Crystal record: CsInTe3 (P21/c)

The starting structure is that of CsGaS3 (P2_1/c), with Ga replaced by In and S replaced by Te.

The geometry is from PBEsol (Quantum ESPRESSO, 50 Ry cutoff) under symmetry constraints. Single-point runs followed with the hybrid HSE06@PBE (GPAW) and rSCAN (VASP). Values from the machine-learned potential PET-OMat-S follow a separate relaxation.

Computing times, on virtual CPUs of a shared server
Method | k-points | One run
PBEsol (Quantum ESPRESSO) | 3×2×3 | 2.9 min on 16 CPUs
rSCAN (VASP) | 3×2×3 | not given
HSE06@PBE (GPAW) | 2×1×2 | not given
PET-OMat-S | n/a | under 1 s on 1 CPU
One run is the wall time to compute the 20-atom cell from scratch, at fixed geometry with those k-points, plus any analysis of its bands, orbitals and charges, which differs between methods.

Spin-orbit coupling is left out of the properties listed below, though the crystal holds Te.

Monoclinic, P21/c (No. 14), with a = 7.888 Å, b = 13.094 Å, c = 7.836 Å, β = 96.8°
In 4e (0.146, 0.2799, 0.132)
Te 4e (0.062, 0.6653, 0.168), 4e (0.443, 0.1779, 0.074), 4e (0.251, 0.4517, 0.335)
Cs 4e (0.725, 0.4364, 0.215)

Property | Method and value
Band gap (eV) | PBEsol gives 0.98, HSE06@PBE gives 1.75, rSCAN gives 1.32
Formation energy (eV/atom) | PBEsol gives −0.527, PET-OMat-S gives −0.594
Volume per atom (Å³) | PBEsol gives 40.18, PET-OMat-S gives 46.37
Bulk modulus (GPa) | PET-OMat-S gives 5
Harmonic-mean hole mass (m_e) | PBEsol gives 1.10

In PBEsol the valence edge is mainly Te p. In GPAW, PBEsol gives a band gap of 1.06 eV.

At 0 K, PET-OMat-S finds no imaginary vibration in a supercell of 80 atoms.